Relaxed structures: RbK4F5

In RbK4F5, a fraction x of the K atoms was replaced by Cs. Every composition used one cell of 10 atoms with 4 of these sites, and the atoms and the lattice relaxed.

RbK4F5 (C2/m), relaxed in r2SCAN:
{"group": "C2/m", "cell": {"a": 12.626, "b": 3.804, "c": 9.332, "beta": 119.5}, "sites": [["F", "2c", 0, 0, 0.5], ["F", "4i", 0.1058, 0.5, 0.894], ["F", "4i", 0.203, 0, 0.3082], ["K", "4i", 0.099, 0.5, 0.4019], ["K", "4i", 0.2007, 0, 0.7965], ["Rb", "2a", 0, 0, 0]]}

RbK4F5 (C2/m), relaxed in r2SCAN+rVV10:
{"group": "C2/m", "cell": {"a": 12.531, "b": 3.775, "c": 9.262, "beta": 119.51}, "sites": [["F", "2c", 0, 0, 0.5], ["F", "4i", 0.1061, 0.5, 0.8941], ["F", "4i", 0.2029, 0, 0.3085], ["K", "4i", 0.0987, 0.5, 0.4015], ["K", "4i", 0.2011, 0, 0.7963], ["Rb", "2a", 0, 0, 0]]}

RbK4F5 (C2/m), relaxed in r2SCAN0:
{"group": "C2/m", "cell": {"a": 12.577, "b": 3.789, "c": 9.296, "beta": 119.5}, "sites": [["F", "2c", 0, 0, 0.5], ["F", "4i", 0.1057, 0.5, 0.894], ["F", "4i", 0.203, 0, 0.3081], ["K", "4i", 0.099, 0.5, 0.4019], ["K", "4i", 0.2007, 0, 0.7965], ["Rb", "2a", 0, 0, 0]]}

RbCsK3F5 (Cm), relaxed in PBEsol:
{"group": "Cm", "cell": {"a": 12.878, "b": 3.889, "c": 9.591, "beta": 119.57}, "sites": [["Cs", "2a", 0.2987, 0.5, 0.2024], ["F", "2a", 0.0052, 0, 0.5138], ["F", "2a", 0.0988, 0.5, 0.8779], ["F", "2a", 0.1924, 0, 0.3214], ["F", "2a", 0.2981, 0.5, 0.6944], ["F", "2a", 0.405, 0, 0.0918], ["K", "2a", 0.1007, 0.5, 0.4109], ["K", "2a", 0.2003, 0, 0.7914], ["K", "2a", 0.3993, 0, 0.6026], ["Rb", "2a", 0.0014, 0, 0.9933]]}

RbCsK3F5 (Cm), relaxed in HSE06:
{"group": "Cm", "cell": {"a": 13.054, "b": 3.944, "c": 9.728, "beta": 119.52}, "sites": [["Cs", "2a", 0.2991, 0.5, 0.2025], ["F", "2a", 0.0055, 0, 0.5138], ["F", "2a", 0.0984, 0.5, 0.8779], ["F", "2a", 0.1929, 0, 0.3222], ["F", "2a", 0.298, 0.5, 0.6944], ["F", "2a", 0.4045, 0, 0.0908], ["K", "2a", 0.102, 0.5, 0.4117], ["K", "2a", 0.1994, 0, 0.7906], ["K", "2a", 0.3997, 0, 0.6032], ["Rb", "2a", 0.0005, 0, 0.993]]}

RbCs2K2F5 (C2/m), relaxed in PBEsol:
{"group": "C2/m", "cell": {"a": 13.244, "b": 3.976, "c": 9.79, "beta": 119.6}, "sites": [["Cs", "4i", 0.2023, 0, 0.7951], ["F", "2c", 0, 0, 0.5], ["F", "4i", 0.0846, 0.5, 0.8865], ["F", "4i", 0.1939, 0, 0.3185], ["K", "4i", 0.1018, 0.5, 0.4027], ["Rb", "2a", 0, 0, 0]]}

RbCs2K2F5 (C2/m), relaxed in r2SCAN+rVV10:
{"group": "C2/m", "cell": {"a": 13.158, "b": 3.969, "c": 9.735, "beta": 119.47}, "sites": [["Cs", "4i", 0.2052, 0, 0.7961], ["F", "2c", 0, 0, 0.5], ["F", "4i", 0.0829, 0.5, 0.8837], ["F", "4i", 0.1917, 0, 0.3204], ["K", "4i", 0.1009, 0.5, 0.4054], ["Rb", "2a", 0, 0, 0]]}

RbCs2K2F5 (C2/m), relaxed in r2SCAN0:
{"group": "C2/m", "cell": {"a": 13.244, "b": 3.986, "c": 9.798, "beta": 119.52}, "sites": [["Cs", "4i", 0.2038, 0, 0.7953], ["F", "2c", 0, 0, 0.5], ["F", "4i", 0.0833, 0.5, 0.8851], ["F", "4i", 0.1927, 0, 0.3201], ["K", "4i", 0.1014, 0.5, 0.4039], ["Rb", "2a", 0, 0, 0]]}

RbCs2K2F5 (C2/m), relaxed in HSE06:
{"group": "C2/m", "cell": {"a": 13.448, "b": 4.038, "c": 9.945, "beta": 119.59}, "sites": [["Cs", "4i", 0.2012, 0, 0.7938], ["F", "2c", 0, 0, 0.5], ["F", "4i", 0.0844, 0.5, 0.8871], ["F", "4i", 0.1942, 0, 0.319], ["K", "4i", 0.1022, 0.5, 0.4017], ["Rb", "2a", 0, 0, 0]]}

RbCs3KF5 (Cm), relaxed in PBEsol:
{"group": "Cm", "cell": {"a": 13.589, "b": 4.053, "c": 10.002, "beta": 119.59}, "sites": [["Cs", "2a", 0.1, 0.5, 0.4042], ["Cs", "2a", 0.2, 0, 0.7972], ["Cs", "2a", 0.2997, 0.5, 0.2009], ["F", "2a", 0.0881, 0.5, 0.8895], ["F", "2a", 0.2037, 0, 0.3086], ["F", "2a", 0.3131, 0.5, 0.6974], ["F", "2a", 0.4074, 0, 0.0937], ["F", "2a", 0.4877, 0.5, 0.511], ["K", "2a", 0.4005, 0, 0.6049], ["Rb", "2a", 0.4997, 0.5, 0.9927]]}

RbCs3KF5 (Cm), relaxed in HSE06:
{"group": "Cm", "cell": {"a": 13.812, "b": 4.121, "c": 10.171, "beta": 119.55}, "sites": [["Cs", "2a", 0.1006, 0.5, 0.4031], ["Cs", "2a", 0.1995, 0, 0.7974], ["Cs", "2a", 0.3001, 0.5, 0.2024], ["F", "2a", 0.0876, 0.5, 0.8898], ["F", "2a", 0.2043, 0, 0.3089], ["F", "2a", 0.313, 0.5, 0.6969], ["F", "2a", 0.4071, 0, 0.0931], ["F", "2a", 0.4883, 0.5, 0.5116], ["K", "2a", 0.401, 0, 0.6056], ["Rb", "2a", 0.4986, 0.5, 0.9911]]}

RbCs4F5 (C2/m), relaxed in r2SCAN:
{"group": "C2/m", "cell": {"a": 13.931, "b": 4.196, "c": 10.294, "beta": 119.54}, "sites": [["Cs", "4i", 0.1009, 0.5, 0.3974], ["Cs", "4i", 0.1995, 0, 0.8039], ["F", "2c", 0, 0, 0.5], ["F", "4i", 0.093, 0.5, 0.906], ["F", "4i", 0.1958, 0, 0.2892], ["Rb", "2a", 0, 0, 0]]}

RbCs4F5 (C2/m), relaxed in PBEsol:
{"group": "C2/m", "cell": {"a": 13.817, "b": 4.159, "c": 10.21, "beta": 119.55}, "sites": [["Cs", "4i", 0.1004, 0.5, 0.3972], ["Cs", "4i", 0.2, 0, 0.8035], ["F", "2c", 0, 0, 0.5], ["F", "4i", 0.0938, 0.5, 0.9054], ["F", "4i", 0.196, 0, 0.2901], ["Rb", "2a", 0, 0, 0]]}

RbCs4F5 (C2/m), relaxed in r2SCAN+rVV10:
{"group": "C2/m", "cell": {"a": 13.786, "b": 4.154, "c": 10.186, "beta": 119.53}, "sites": [["Cs", "4i", 0.1015, 0.5, 0.3982], ["Cs", "4i", 0.1989, 0, 0.8043], ["F", "2c", 0, 0, 0.5], ["F", "4i", 0.0925, 0.5, 0.9059], ["F", "4i", 0.1959, 0, 0.2886], ["Rb", "2a", 0, 0, 0]]}

RbCs4F5 (C2/m), relaxed in r2SCAN0:
{"group": "C2/m", "cell": {"a": 13.878, "b": 4.18, "c": 10.255, "beta": 119.54}, "sites": [["Cs", "4i", 0.1008, 0.5, 0.3974], ["Cs", "4i", 0.1995, 0, 0.8039], ["F", "2c", 0, 0, 0.5], ["F", "4i", 0.0931, 0.5, 0.9061], ["F", "4i", 0.1958, 0, 0.2892], ["Rb", "2a", 0, 0, 0]]}

RbCs4F5 (C2/m), relaxed in HSE06:
{"group": "C2/m", "cell": {"a": 14.062, "b": 4.234, "c": 10.392, "beta": 119.54}, "sites": [["Cs", "4i", 0.0998, 0.5, 0.3962], ["Cs", "4i", 0.2006, 0, 0.8033], ["F", "2c", 0, 0, 0.5], ["F", "4i", 0.094, 0.5, 0.9059], ["F", "4i", 0.1956, 0, 0.29], ["Rb", "2a", 0, 0, 0]]}
